Relaxed structures: ScNiGa5

In ScNiGa5, every Sc atom was replaced by Mg, La, Er or Lu. Each began in the structure of ScNiGa5, and the atoms and the lattice relaxed within its symmetry.

ScNiGa5 (P4/mmm), relaxed in PBEsol (our DFT code):
{"group": "P4/mmm", "cell": {"a": 4.119, "c": 6.495}, "sites": [["Ga", "1c", 0.5, 0.5, 0], ["Ga", "4i", 0, 0.5, 0.2989], ["Ni", "1b", 0, 0, 0.5], ["Sc", "1a", 0, 0, 0]]}

ScNiGa5 (P4/mmm), relaxed in optB86b-vdW (VASP):
{"group": "P4/mmm", "cell": {"a": 4.152, "c": 6.542}, "sites": [["Ga", "1c", 0.5, 0.5, 0], ["Ga", "4i", 0, 0.5, 0.2987], ["Ni", "1b", 0, 0, 0.5], ["Sc", "1a", 0, 0, 0]]}

ScNiGa5 (P4/mmm), relaxed in mBEEF (VASP):
{"group": "P4/mmm", "cell": {"a": 4.141, "c": 6.542}, "sites": [["Ga", "1c", 0.5, 0.5, 0], ["Ga", "4i", 0, 0.5, 0.3006], ["Ni", "1b", 0, 0, 0.5], ["Sc", "1a", 0, 0, 0]]}

ScNiGa5 (P4/mmm), relaxed in HSE06 (our DFT code):
{"group": "P4/mmm", "cell": {"a": 4.162, "c": 6.509}, "sites": [["Ga", "1c", 0.5, 0.5, 0], ["Ga", "4i", 0, 0.5, 0.2996], ["Ni", "1b", 0, 0, 0.5], ["Sc", "1a", 0, 0, 0]]}

MgNiGa5 (P4/mmm), unstable to distortion according to a learned potential, relaxed in r2SCAN (our DFT code):
{"group": "P4/mmm", "cell": {"a": 4.148, "c": 6.605}, "sites": [["Ga", "1c", 0.5, 0.5, 0], ["Ga", "4i", 0, 0.5, 0.2989], ["Mg", "1a", 0, 0, 0], ["Ni", "1b", 0, 0, 0.5]]}

ErNiGa5 (P4/mmm), spin-polarized, relaxed in r2SCAN (our DFT code):
{"group": "P4/mmm", "cell": {"a": 4.204, "c": 6.671}, "sites": [["Er", "1a", 0, 0, 0], ["Ga", "1c", 0.5, 0.5, 0], ["Ga", "4i", 0, 0.5, 0.3056], ["Ni", "1b", 0, 0, 0.5]]}

LuNiGa5 (P4/mmm), relaxed in optB86b-vdW (VASP):
{"group": "P4/mmm", "cell": {"a": 4.198, "c": 6.653}, "sites": [["Ga", "1c", 0.5, 0.5, 0], ["Ga", "4i", 0, 0.5, 0.3035], ["Lu", "1a", 0, 0, 0], ["Ni", "1b", 0, 0, 0.5]]}

LuNiGa5 (P4/mmm), relaxed in mBEEF (VASP):
{"group": "P4/mmm", "cell": {"a": 4.172, "c": 6.641}, "sites": [["Ga", "1c", 0.5, 0.5, 0], ["Ga", "4i", 0, 0.5, 0.3025], ["Lu", "1a", 0, 0, 0], ["Ni", "1b", 0, 0, 0.5]]}

LuNiGa5 (P4/mmm), relaxed in HSE06 (our DFT code):
{"group": "P4/mmm", "cell": {"a": 4.217, "c": 6.641}, "sites": [["Ga", "1c", 0.5, 0.5, 0], ["Ga", "4i", 0, 0.5, 0.3046], ["Lu", "1a", 0, 0, 0], ["Ni", "1b", 0, 0, 0.5]]}

ErNiGa5 (P4/mmm), held on the lattice of ScNiGa5, spin-polarized, relaxed in PBEsol (our DFT code):
{"group": "P4/mmm", "cell": {"a": 4.119, "c": 6.495}, "sites": [["Er", "1a", 0, 0, 0], ["Ga", "1c", 0.5, 0.5, 0], ["Ga", "4i", 0, 0.5, 0.3026], ["Ni", "1b", 0, 0, 0.5]]}

ErNiGa5 (P4/mmm), held on the lattice of ScNiGa5, spin-polarized, relaxed in r2SCAN (our DFT code):
{"group": "P4/mmm", "cell": {"a": 4.14, "c": 6.516}, "sites": [["Er", "1a", 0, 0, 0], ["Ga", "1c", 0.5, 0.5, 0], ["Ga", "4i", 0, 0.5, 0.3038], ["Ni", "1b", 0, 0, 0.5]]}
